CdPbSbCl (P3m1)

This crystal was derived from CdSnPCl (P3m1; itself made from GaSe by substitution) by replacing Sn by Pb, then replacing P by Sb.

Structure relaxed by rev-vdW-DF2 in the program VASP.

Computing times, on virtual CPUs of a shared server
Method | k-points | One run
rev-vdW-DF2 (VASP) | 13×13×2 | 3.5 min on 2 CPUs
r2SCAN+rVV10 (VASP) | 13×13×2 | 33 min on 2 CPUs
One run is the wall time to compute the 8-atom cell from scratch, at fixed geometry with those k-points, plus any analysis of its bands, orbitals and charges, which differs between methods.

A machine-learned potential finds that this structure, once disturbed, distorts and gains at least 165 meV per atom. The density of states is a broadened average over interpolated bands, and can be 20% or more from the value at the Fermi level itself.

data_CdPbSbCl
_symmetry_space_group_name_H-M 'P3m1'
_symmetry_Int_Tables_number 156
_cell_length_a 3.797
_cell_length_b 3.797
_cell_length_c 19.748
_cell_angle_alpha 90
_cell_angle_beta 90
_cell_angle_gamma 120
loop_
_atom_site_label
_atom_site_fract_x
_atom_site_fract_y
_atom_site_fract_z
Sb1 0 0 0.2014
Sb2 0.6667 0.3333 0.2969
Cl1 0 0 0.8222
Cl2 0.6667 0.3333 0.6787
Cd1 0.3333 0.6667 0.077
Cd2 0 0 0.423
Pb1 0.3333 0.6667 0.918
Pb2 0 0 0.5828

Method | Formation energy (eV/atom) | Volume per atom (Å³) | Density of states at E_F (states/eV per atom)
rev-vdW-DF2 | −0.166 | 30.82 | 0.35

It has no band gap in rev-vdW-DF2.